Relaxed structures: HfNb3Si3Ge

A uniaxial stress strained HfNb3Si3Ge along [010]. Positive strain is tensile. Indices refer to the conventional cell of the ordered crystal (Pm). The atoms and the rest of the lattice relaxed, so that the only stress is the imposed one.

HfNb3Si3Ge (Pm), relaxed in LAK (VASP):
{"group": "Pm", "cell": {"a": 5.139, "b": 3.785, "c": 6.753, "beta": 90.4}, "sites": [["Ge", "1b", 0.0501, 0.5, 0.2916], ["Hf", "1a", 0.0772, 0, 0.5822], ["Nb", "1a", 0.8285, 0, 0.0612], ["Nb", "1b", 0.3217, 0.5, 0.9185], ["Nb", "1b", 0.5681, 0.5, 0.439], ["Si", "1a", 0.3508, 0, 0.1992], ["Si", "1a", 0.5667, 0, 0.7114], ["Si", "1b", 0.8308, 0.5, 0.7969]]}

HfNb3Si3Ge (Pm), relaxed in PBEsol (SIESTA):
{"group": "Pm", "cell": {"a": 5.097, "b": 3.75, "c": 6.663, "beta": 90.5}, "sites": [["Ge", "1b", 0.0483, 0.5, 0.293], ["Hf", "1a", 0.0744, 0, 0.5819], ["Nb", "1a", 0.8299, 0, 0.0623], ["Nb", "1b", 0.3229, 0.5, 0.9184], ["Nb", "1b", 0.5662, 0.5, 0.438], ["Si", "1a", 0.3557, 0, 0.1978], ["Si", "1a", 0.562, 0, 0.7104], ["Si", "1b", 0.8345, 0.5, 0.7981]]}

HfNb3Si3Ge (Pm), -0.5% uniaxial strain along [010], relaxed in PBE (VASP):
{"group": "Pm", "cell": {"a": 5.13, "b": 3.757, "c": 6.736, "beta": 90.44}, "sites": [["Ge", "1b", 0.0484, 0.5, 0.2918], ["Hf", "1a", 0.0757, 0, 0.5818], ["Nb", "1a", 0.8294, 0, 0.0613], ["Nb", "1b", 0.3218, 0.5, 0.918], ["Nb", "1b", 0.567, 0.5, 0.4396], ["Si", "1a", 0.3554, 0, 0.1984], ["Si", "1a", 0.5631, 0, 0.7111], ["Si", "1b", 0.8332, 0.5, 0.7979]]}

HfNb3Si3Ge (Pm), -0.5% uniaxial strain along [010], relaxed in PBEsol (SIESTA):
{"group": "Pm", "cell": {"a": 5.101, "b": 3.731, "c": 6.681, "beta": 90.48}, "sites": [["Ge", "1b", 0.0481, 0.5, 0.2929], ["Hf", "1a", 0.0749, 0, 0.582], ["Nb", "1a", 0.8296, 0, 0.062], ["Nb", "1b", 0.3223, 0.5, 0.9183], ["Nb", "1b", 0.5665, 0.5, 0.4384], ["Si", "1a", 0.3561, 0, 0.1979], ["Si", "1a", 0.5619, 0, 0.7104], ["Si", "1b", 0.8346, 0.5, 0.7981]]}

HfNb3Si3Ge (Pm), +0.5% uniaxial strain along [010], relaxed in PBE (VASP):
{"group": "Pm", "cell": {"a": 5.121, "b": 3.795, "c": 6.7, "beta": 90.48}, "sites": [["Ge", "1b", 0.0489, 0.5, 0.2919], ["Hf", "1a", 0.0747, 0, 0.5816], ["Nb", "1a", 0.8301, 0, 0.062], ["Nb", "1b", 0.323, 0.5, 0.9184], ["Nb", "1b", 0.5664, 0.5, 0.4387], ["Si", "1a", 0.3545, 0, 0.1982], ["Si", "1a", 0.5634, 0, 0.7111], ["Si", "1b", 0.833, 0.5, 0.798]]}

HfNb3Si3Ge (Pm), +0.5% uniaxial strain along [010], relaxed in PBEsol (SIESTA):
{"group": "Pm", "cell": {"a": 5.093, "b": 3.768, "c": 6.644, "beta": 90.53}, "sites": [["Ge", "1b", 0.0484, 0.5, 0.2931], ["Hf", "1a", 0.0739, 0, 0.5818], ["Nb", "1a", 0.8303, 0, 0.0627], ["Nb", "1b", 0.3236, 0.5, 0.9186], ["Nb", "1b", 0.5659, 0.5, 0.4375], ["Si", "1a", 0.3552, 0, 0.1977], ["Si", "1a", 0.5622, 0, 0.7104], ["Si", "1b", 0.8344, 0.5, 0.7982]]}

HfNb3Si3Ge (Pm), +1% uniaxial strain along [010], relaxed in PBE (VASP):
{"group": "Pm", "cell": {"a": 5.118, "b": 3.814, "c": 6.681, "beta": 90.52}, "sites": [["Ge", "1b", 0.0491, 0.5, 0.292], ["Hf", "1a", 0.0742, 0, 0.5815], ["Nb", "1a", 0.8304, 0, 0.0624], ["Nb", "1b", 0.3236, 0.5, 0.9186], ["Nb", "1b", 0.5661, 0.5, 0.4382], ["Si", "1a", 0.3542, 0, 0.1981], ["Si", "1a", 0.5634, 0, 0.7111], ["Si", "1b", 0.8329, 0.5, 0.7981]]}

HfNb3Si3Ge (Pm), +1% uniaxial strain along [010], relaxed in LAK (VASP):
{"group": "Pm", "cell": {"a": 5.131, "b": 3.824, "c": 6.72, "beta": 90.44}, "sites": [["Ge", "1b", 0.0505, 0.5, 0.2918], ["Hf", "1a", 0.0763, 0, 0.5819], ["Nb", "1a", 0.8294, 0, 0.0619], ["Nb", "1b", 0.3228, 0.5, 0.9189], ["Nb", "1b", 0.5674, 0.5, 0.4382], ["Si", "1a", 0.3499, 0, 0.1991], ["Si", "1a", 0.567, 0, 0.7113], ["Si", "1b", 0.8307, 0.5, 0.7969]]}

HfNb3Si3Ge (Pm), +1% uniaxial strain along [010], relaxed in PBEsol (SIESTA):
{"group": "Pm", "cell": {"a": 5.089, "b": 3.787, "c": 6.626, "beta": 90.55}, "sites": [["Ge", "1b", 0.0486, 0.5, 0.2931], ["Hf", "1a", 0.0734, 0, 0.5817], ["Nb", "1a", 0.8307, 0, 0.063], ["Nb", "1b", 0.3242, 0.5, 0.9187], ["Nb", "1b", 0.5656, 0.5, 0.4371], ["Si", "1a", 0.3548, 0, 0.1977], ["Si", "1a", 0.5623, 0, 0.7104], ["Si", "1b", 0.8343, 0.5, 0.7982]]}

HfNb3Si3Ge (Pm), +1% uniaxial strain along [010], other dimensions held, relaxed in PBE (VASP):
{"group": "Pm", "cell": {"a": 5.126, "b": 3.814, "c": 6.717, "beta": 90.47}, "sites": [["Ge", "1b", 0.0488, 0.5, 0.292], ["Hf", "1a", 0.0745, 0, 0.5815], ["Nb", "1a", 0.8304, 0, 0.0617], ["Nb", "1b", 0.3231, 0.5, 0.9183], ["Nb", "1b", 0.5662, 0.5, 0.4392], ["Si", "1a", 0.3546, 0, 0.1981], ["Si", "1a", 0.5634, 0, 0.7112], ["Si", "1b", 0.8329, 0.5, 0.798]]}

HfNb3Si3Ge (Pm), +1% uniaxial strain along [010], other dimensions held, relaxed in PBEsol (SIESTA):
{"group": "Pm", "cell": {"a": 5.097, "b": 3.787, "c": 6.662, "beta": 90.51}, "sites": [["Ge", "1b", 0.0482, 0.5, 0.2931], ["Hf", "1a", 0.0738, 0, 0.5817], ["Nb", "1a", 0.8307, 0, 0.0624], ["Nb", "1b", 0.3238, 0.5, 0.9185], ["Nb", "1b", 0.5657, 0.5, 0.438], ["Si", "1a", 0.3553, 0, 0.1976], ["Si", "1a", 0.5622, 0, 0.7106], ["Si", "1b", 0.8343, 0.5, 0.7982]]}
